Relaxed structures: Li2ThTl2S4

In Li2ThTl2S4, one S atom in 16 (next to 1 Li) was replaced by Cl, Sb or Bi. All runs used one cell of 36 atoms, in which the atoms and the lattice relaxed.

Cl substituting for S (next to 1 Li) in Li2ThTl2S4 (C2/m), 1 in 16, relaxed in r2SCAN:
36
Lattice="0 -8.3598 0 2.6222 -4.1799 -7.0303 12.3917 4.1799 7.1754" pbc="T T T"
Th 2.634 -4.18 -7.021
Tl 6.644 -10.349 -3.853
Tl 6.644 -6.371 -3.853
Tl 3.199 -8.36 -3.094
Tl 3.237 -4.18 -3.072
S 0.917 -6.274 -1.619
S 8.472 -4.18 -1.596
S 0.917 -2.086 -1.619
S 8.42 -8.36 -1.534
S 12.484 -8.36 -1.068
S 5.007 -6.278 -1.093
S 12.484 -4.18 -1.066
S 5.007 -2.082 -1.093
Li 2.79 -6.265 -0.054
Li 2.79 -2.094 -0.054
Li 10.305 -8.36 0.035
Th 7.558 -6.207 -0.003
Li 10.332 -4.18 0.039
Th 7.558 -2.152 -0.003
Li 4.724 -4.18 0.143
Li 4.667 0 0.077
Li 12.223 -6.271 0.207
Li 12.223 -2.089 0.207
S 2.524 -4.18 1.208
S 2.538 0 1.209
S 10.014 -6.281 1.273
S 10.014 -2.079 1.273
S 6.646 -4.18 1.653
Cl 6.555 0 1.693
S 14.099 -6.268 1.763
S 14.099 -2.092 1.763
Tl 11.801 -4.18 3.224
Tl 11.753 0 3.221
Tl 8.294 -2.18 4.079
Tl 8.294 2.18 4.079
Th 12.384 0 7.164

Cl substituting for S (next to 1 Li) in Li2ThTl2S4 (C2/m), 1 in 16, relaxed in PBEsol:
36
Lattice="0 -8.3092 0 2.6024 -4.1546 -6.795 12.2417 4.1546 6.9142" pbc="T T T"
Th 2.615 -4.155 -6.773
Tl 6.651 -10.286 -3.76
Tl 6.651 -6.332 -3.76
Tl 3.125 -8.309 -2.953
Tl 3.16 -4.155 -2.934
S 0.896 -6.238 -1.591
S 8.369 -4.155 -1.599
S 0.896 -2.071 -1.591
S 8.314 -8.309 -1.544
S 12.342 -8.309 -1.082
S 4.941 -6.236 -1.116
S 12.339 -4.155 -1.083
S 4.941 -2.073 -1.116
Li 10.179 -8.309 0.022
Li 2.751 -6.229 -0.043
Th 7.469 -6.173 -0.02
Li 10.202 -4.155 0.028
Li 2.751 -2.08 -0.043
Th 7.469 -2.136 -0.02
Li 4.679 -4.155 0.118
Li 4.628 0 0.055
Li 12.092 -6.231 0.18
Li 12.092 -2.078 0.18
S 2.504 -4.155 1.213
S 2.521 0 1.213
S 9.9 -6.243 1.254
S 9.9 -2.066 1.254
S 6.582 -4.155 1.622
Cl 6.499 0 1.64
S 13.949 -6.228 1.725
S 13.949 -2.081 1.725
Tl 11.68 -4.155 3.078
Tl 11.641 0 3.076
Tl 8.143 -2.167 3.942
Tl 8.143 2.167 3.942
Th 12.233 0 6.91

Sb substituting for S (next to 1 Li) in Li2ThTl2S4 (C2/m), 1 in 16, spin-polarized, relaxed in r2SCAN:
36
Lattice="0 -8.455 0 2.6367 -4.2275 -6.9745 12.4713 4.2275 7.1234" pbc="T T T"
Th 2.631 -4.228 -6.912
Tl 6.823 -10.466 -3.957
Tl 6.823 -6.444 -3.957
Tl 3.231 -8.455 -3.037
Tl 3.32 -4.228 -2.959
S 0.898 -6.376 -1.603
S 8.455 -4.228 -1.597
S 0.898 -2.079 -1.603
S 8.383 -8.455 -1.471
S 4.998 -6.341 -1.102
S 12.593 -4.228 -1.107
S 4.998 -2.114 -1.102
S 12.604 -8.455 -0.893
Li 2.783 -6.353 -0.053
Li 10.396 -4.228 -0.057
Li 2.783 -2.102 -0.053
Li 10.337 -8.455 0.026
Th 7.55 -6.276 0.016
Th 7.55 -2.179 0.016
Li 4.725 -4.228 0.114
Li 4.684 0 0.101
Li 12.314 -6.317 0.195
Li 12.314 -2.138 0.195
S 2.522 -4.228 1.147
S 10.084 -6.3 1.225
S 10.084 -2.155 1.225
S 2.532 0 1.239
S 6.635 -4.228 1.658
S 14.206 -6.29 1.78
S 14.206 -2.165 1.78
Sb 6.676 0 2.21
Tl 11.828 0 3.079
Tl 11.843 -4.228 3.161
Tl 8.388 -2.239 3.95
Tl 8.388 2.239 3.95
Th 12.461 0 7.077

Sb substituting for S (next to 1 Li) in Li2ThTl2S4 (C2/m), 1 in 16, spin-polarized, relaxed in PBEsol:
36
Lattice="0 -8.3753 0 2.5951 -4.1876 -6.7009 12.4177 4.1876 6.8981" pbc="T T T"
Th 2.591 -4.188 -6.634
Tl 6.781 -10.353 -3.783
Tl 6.781 -6.397 -3.783
Tl 3.197 -8.375 -2.91
Tl 3.28 -4.188 -2.807
S 0.875 -6.328 -1.597
S 8.381 -4.188 -1.596
S 0.875 -2.047 -1.597
S 8.336 -8.375 -1.44
S 12.513 -4.188 -1.07
S 4.976 -6.282 -1.045
S 4.976 -2.093 -1.045
S 12.523 -8.375 -0.839
Li 2.749 -6.299 -0.054
Li 10.316 -4.188 -0.053
Li 2.749 -2.076 -0.054
Li 10.259 -8.375 0.064
Th 7.507 -6.233 0.059
Th 7.507 -2.142 0.059
Li 4.654 0 0.14
Li 12.25 -6.247 0.238
Li 4.715 -4.188 0.152
Li 12.25 -2.128 0.238
S 2.489 -4.188 1.107
S 10.023 -6.233 1.234
S 10.023 -2.143 1.234
S 2.502 0 1.235
S 6.621 -4.188 1.673
S 14.133 -6.221 1.797
S 14.133 -2.154 1.797
Sb 6.6 0 2.219
Tl 11.799 0 2.98
Tl 11.801 -4.188 3.078
Tl 8.329 -2.233 3.864
Tl 8.329 2.233 3.864
Th 12.41 0 6.826

Bi substituting for S (next to 1 Li) in Li2ThTl2S4 (C2/m), 1 in 16, spin-polarized, relaxed in r2SCAN:
36
Lattice="0 -8.4596 0 2.6469 -4.2298 -7.0296 12.4421 4.2298 7.1487" pbc="T T T"
Th 2.641 -4.23 -6.942
Tl 6.823 -10.441 -4.011
Tl 6.823 -6.478 -4.011
Tl 3.222 -8.46 -3.07
Tl 3.317 -4.23 -2.984
S 0.885 -6.388 -1.599
S 8.434 -4.23 -1.615
S 0.885 -2.071 -1.599
S 8.376 -8.46 -1.511
S 4.978 -6.346 -1.133
S 12.571 -4.23 -1.13
S 4.978 -2.114 -1.133
S 12.586 -8.46 -0.87
Li 2.777 -6.36 -0.059
Li 10.377 -4.23 -0.082
Li 2.777 -2.099 -0.059
Li 10.315 -8.46 0.009
Th 7.532 -6.275 -0.032
Th 7.532 -2.185 -0.032
Li 4.712 -4.23 0.087
Li 4.677 0 0.076
Li 12.292 -6.314 0.187
Li 12.292 -2.145 0.187
S 2.522 -4.23 1.141
S 10.056 -6.305 1.206
S 10.056 -2.155 1.206
S 2.54 0 1.249
S 6.62 -4.23 1.625
S 14.189 -6.281 1.772
S 14.189 -2.178 1.772
Bi 6.719 0 2.276
Tl 11.786 0 3.069
Tl 11.856 -4.23 3.167
Tl 8.42 -2.316 3.943
Tl 8.42 2.316 3.943
Th 12.426 0 7.1

Bi substituting for S (next to 1 Li) in Li2ThTl2S4 (C2/m), 1 in 16, spin-polarized, relaxed in PBEsol:
36
Lattice="0 -8.3823 0 2.6001 -4.1911 -6.7554 12.3949 4.1911 6.935" pbc="T T T"
Th 2.596 -4.191 -6.665
Tl 6.759 -10.329 -3.822
Tl 6.759 -6.435 -3.822
Tl 3.18 -8.382 -2.952
Tl 3.285 -4.191 -2.832
S 0.868 -6.347 -1.598
S 8.366 -4.191 -1.589
S 0.868 -2.035 -1.598
S 8.325 -8.382 -1.452
S 4.964 -6.285 -1.072
S 12.495 -4.191 -1.099
S 4.964 -2.098 -1.072
S 12.506 -8.382 -0.812
Li 2.745 -6.308 -0.061
Li 10.307 -4.191 -0.065
Li 2.745 -2.074 -0.061
Th 7.495 -6.229 0.032
Th 7.495 -2.153 0.032
Li 10.239 -8.382 0.064
Li 4.705 -4.191 0.133
Li 4.639 0 0.105
Li 12.233 -6.244 0.232
Li 12.233 -2.139 0.232
S 2.486 -4.191 1.097
S 10.005 -6.234 1.227
S 10.005 -2.148 1.227
S 2.507 0 1.245
S 6.605 -4.191 1.659
S 14.118 -6.21 1.79
S 14.118 -2.172 1.79
Bi 6.612 0 2.275
Tl 11.774 0 2.977
Tl 11.803 -4.191 3.097
Tl 8.36 -2.295 3.869
Tl 8.36 2.295 3.869
Th 12.384 0 6.848
